Relaxed structures: CoGaAl

A uniaxial stress strained CoGaAl along [001]. Positive strain is tensile. The atoms and the rest of the lattice relaxed, so that the only stress is the imposed one.

CoGaAl (P42/mmc), relaxed in PBEsol (VASP):
{"group": "P4_2/mmc", "cell": {"a": 4.069, "c": 5.238}, "sites": [["Al", "2d", 0, 0.5, 0.5], ["Co", "2e", 0, 0, 0.25], ["Ga", "2c", 0, 0.5, 0]]}

CoGaAl (P42/mmc), relaxed in TM (VASP):
{"group": "P4_2/mmc", "cell": {"a": 4.064, "c": 5.234}, "sites": [["Al", "2d", 0, 0.5, 0.5], ["Co", "2e", 0, 0, 0.25], ["Ga", "2c", 0, 0.5, 0]]}

CoGaAl (P42/mmc), +1% uniaxial strain along [001], relaxed in r2SCAN (VASP):
{"group": "P4_2/mmc", "cell": {"a": 4.069, "c": 5.289}, "sites": [["Al", "2d", 0, 0.5, 0.5], ["Co", "2e", 0, 0, 0.25], ["Ga", "2c", 0, 0.5, 0]]}

CoGaAl (P42/mmc), +1% uniaxial strain along [001], relaxed in PBEsol (VASP):
{"group": "P4_2/mmc", "cell": {"a": 4.059, "c": 5.29}, "sites": [["Al", "2d", 0, 0.5, 0.5], ["Co", "2e", 0, 0, 0.25], ["Ga", "2c", 0, 0.5, 0]]}

CoGaAl (P42/mmc), +1% uniaxial strain along [001], relaxed in TM (VASP):
{"group": "P4_2/mmc", "cell": {"a": 4.055, "c": 5.286}, "sites": [["Al", "2d", 0, 0.5, 0.5], ["Co", "2e", 0, 0, 0.25], ["Ga", "2c", 0, 0.5, 0]]}

CoGaAl (P42/mmc), +2% uniaxial strain along [001], relaxed in r2SCAN (VASP):
{"group": "P4_2/mmc", "cell": {"a": 4.059, "c": 5.342}, "sites": [["Al", "2d", 0, 0.5, 0.5], ["Co", "2e", 0, 0, 0.25], ["Ga", "2c", 0, 0.5, 0]]}

CoGaAl (P42/mmc), +2% uniaxial strain along [001], relaxed in PBEsol (VASP):
{"group": "P4_2/mmc", "cell": {"a": 4.05, "c": 5.342}, "sites": [["Al", "2d", 0, 0.5, 0.5], ["Co", "2e", 0, 0, 0.25], ["Ga", "2c", 0, 0.5, 0]]}

CoGaAl (P42/mmc), +2% uniaxial strain along [001], relaxed in TM (VASP):
{"group": "P4_2/mmc", "cell": {"a": 4.045, "c": 5.338}, "sites": [["Al", "2d", 0, 0.5, 0.5], ["Co", "2e", 0, 0, 0.25], ["Ga", "2c", 0, 0.5, 0]]}

CoGaAl (P42/mmc), +3% uniaxial strain along [001], relaxed in r2SCAN (VASP):
{"group": "P4_2/mmc", "cell": {"a": 4.05, "c": 5.394}, "sites": [["Al", "2d", 0, 0.5, 0.5], ["Co", "2e", 0, 0, 0.25], ["Ga", "2c", 0, 0.5, 0]]}

CoGaAl (P42/mmc), +3% uniaxial strain along [001], relaxed in PBEsol (VASP):
{"group": "P4_2/mmc", "cell": {"a": 4.04, "c": 5.395}, "sites": [["Al", "2d", 0, 0.5, 0.5], ["Co", "2e", 0, 0, 0.25], ["Ga", "2c", 0, 0.5, 0]]}

CoGaAl (P42/mmc), +3% uniaxial strain along [001], relaxed in TM (VASP):
{"group": "P4_2/mmc", "cell": {"a": 4.036, "c": 5.39}, "sites": [["Al", "2d", 0, 0.5, 0.5], ["Co", "2e", 0, 0, 0.25], ["Ga", "2c", 0, 0.5, 0]]}

CoGaAl (P42/mmc), +3% uniaxial strain along [001], other dimensions held, relaxed in r2SCAN (VASP):
{"group": "P4_2/mmc", "cell": {"a": 4.079, "c": 5.394}, "sites": [["Al", "2d", 0, 0.5, 0.5], ["Co", "2e", 0, 0, 0.25], ["Ga", "2c", 0, 0.5, 0]]}

CoGaAl (P42/mmc), +3% uniaxial strain along [001], other dimensions held, relaxed in PBEsol (VASP):
{"group": "P4_2/mmc", "cell": {"a": 4.069, "c": 5.395}, "sites": [["Al", "2d", 0, 0.5, 0.5], ["Co", "2e", 0, 0, 0.25], ["Ga", "2c", 0, 0.5, 0]]}

CoGaAl (P42/mmc), +3% uniaxial strain along [001], other dimensions held, relaxed in TM (VASP):
{"group": "P4_2/mmc", "cell": {"a": 4.064, "c": 5.39}, "sites": [["Al", "2d", 0, 0.5, 0.5], ["Co", "2e", 0, 0, 0.25], ["Ga", "2c", 0, 0.5, 0]]}
